Relaxed structures: Ga2BP3

In Ga2BP3, every Ga atom was replaced by Al or In. Each began in the structure of Ga2BP3, and the atoms and the lattice relaxed within its symmetry.

Ga2BP3 (P3m1), relaxed in SCAN (VASP):
{"group": "P3m1", "cell": {"a": 3.64, "c": 9.02}, "sites": [["B", "1a", 0, 0, 0.0061], ["Ga", "1b", "1/3", "2/3", 0.6795], ["Ga", "1c", "2/3", "1/3", 0.3219], ["P", "1a", 0, 0, 0.2227], ["P", "1b", "1/3", "2/3", 0.9393], ["P", "1c", "2/3", "1/3", 0.5805]]}

Ga2BP3 (P3m1), relaxed in LDA (CP2K):
{"group": "P3m1", "cell": {"a": 3.61, "c": 8.96}, "sites": [["B", "1a", 0, 0, 0.0058], ["Ga", "1b", "1/3", "2/3", 0.6796], ["Ga", "1c", "2/3", "1/3", 0.3223], ["P", "1a", 0, 0, 0.2227], ["P", "1b", "1/3", "2/3", 0.9396], ["P", "1c", "2/3", "1/3", 0.5801]]}

Al2BP3 (P3m1), relaxed in SCAN (VASP):
{"group": "P3m1", "cell": {"a": 3.646, "c": 9.116}, "sites": [["Al", "1b", "1/3", "2/3", 0.68], ["Al", "1c", "2/3", "1/3", 0.3223], ["B", "1a", 0, 0, 0.0065], ["P", "1a", 0, 0, 0.2219], ["P", "1b", "1/3", "2/3", 0.9394], ["P", "1c", "2/3", "1/3", 0.58]]}

In2BP3 (P3m1), unstable to distortion according to a learned potential, relaxed in r2SCAN (VASP):
{"group": "P3m1", "cell": {"a": 3.871, "c": 9.695}, "sites": [["B", "1a", 0, 0, 0.0105], ["In", "1b", "1/3", "2/3", 0.6862], ["In", "1c", "2/3", "1/3", 0.3188], ["P", "1a", 0, 0, 0.21], ["P", "1b", "1/3", "2/3", 0.9478], ["P", "1c", "2/3", "1/3", 0.5767]]}

In2BP3 (P3m1), unstable to distortion according to a learned potential, relaxed in SCAN (VASP):
{"group": "P3m1", "cell": {"a": 3.863, "c": 9.662}, "sites": [["B", "1a", 0, 0, 0.0104], ["In", "1b", "1/3", "2/3", 0.6862], ["In", "1c", "2/3", "1/3", 0.3183], ["P", "1a", 0, 0, 0.2101], ["P", "1b", "1/3", "2/3", 0.9479], ["P", "1c", "2/3", "1/3", 0.577]]}

In2BP3 (P3m1), unstable to distortion according to a learned potential, relaxed in LDA (CP2K):
{"group": "P3m1", "cell": {"a": 3.817, "c": 9.62}, "sites": [["B", "1a", 0, 0, 0.009], ["In", "1b", "1/3", "2/3", 0.6876], ["In", "1c", "2/3", "1/3", 0.3193], ["P", "1a", 0, 0, 0.2087], ["P", "1b", "1/3", "2/3", 0.9488], ["P", "1c", "2/3", "1/3", 0.5766]]}

Al2BP3 (P3m1), held on the lattice of Ga2BP3, relaxed in r2SCAN (VASP):
{"group": "P3m1", "cell": {"a": 3.647, "c": 9.032}, "sites": [["Al", "1b", "1/3", "2/3", 0.6792], ["Al", "1c", "2/3", "1/3", 0.3226], ["B", "1a", 0, 0, 0.0059], ["P", "1a", 0, 0, 0.223], ["P", "1b", "1/3", "2/3", 0.9389], ["P", "1c", "2/3", "1/3", 0.5803]]}

Al2BP3 (P3m1), held on the lattice of Ga2BP3, relaxed in PBEsol (ABINIT):
{"group": "P3m1", "cell": {"a": 3.632, "c": 9.025}, "sites": [["Al", "1b", "1/3", "2/3", 0.6807], ["Al", "1c", "2/3", "1/3", 0.3228], ["B", "1a", 0, 0, 0.0049], ["P", "1a", 0, 0, 0.2213], ["P", "1b", "1/3", "2/3", 0.9404], ["P", "1c", "2/3", "1/3", 0.58]]}

Al2BP3 (P3m1), held on the lattice of Ga2BP3, relaxed in SCAN (VASP):
{"group": "P3m1", "cell": {"a": 3.64, "c": 9.019}, "sites": [["Al", "1b", "1/3", "2/3", 0.6795], ["Al", "1c", "2/3", "1/3", 0.3226], ["B", "1a", 0, 0, 0.0056], ["P", "1a", 0, 0, 0.2225], ["P", "1b", "1/3", "2/3", 0.9393], ["P", "1c", "2/3", "1/3", 0.5805]]}

Al2BP3 (P3m1), held on the lattice of Ga2BP3, relaxed in LDA (CP2K):
{"group": "P3m1", "cell": {"a": 3.61, "c": 8.959}, "sites": [["Al", "1b", "1/3", "2/3", 0.68], ["Al", "1c", "2/3", "1/3", 0.3225], ["B", "1a", 0, 0, 0.0053], ["P", "1a", 0, 0, 0.2223], ["P", "1b", "1/3", "2/3", 0.9398], ["P", "1c", "2/3", "1/3", 0.5802]]}
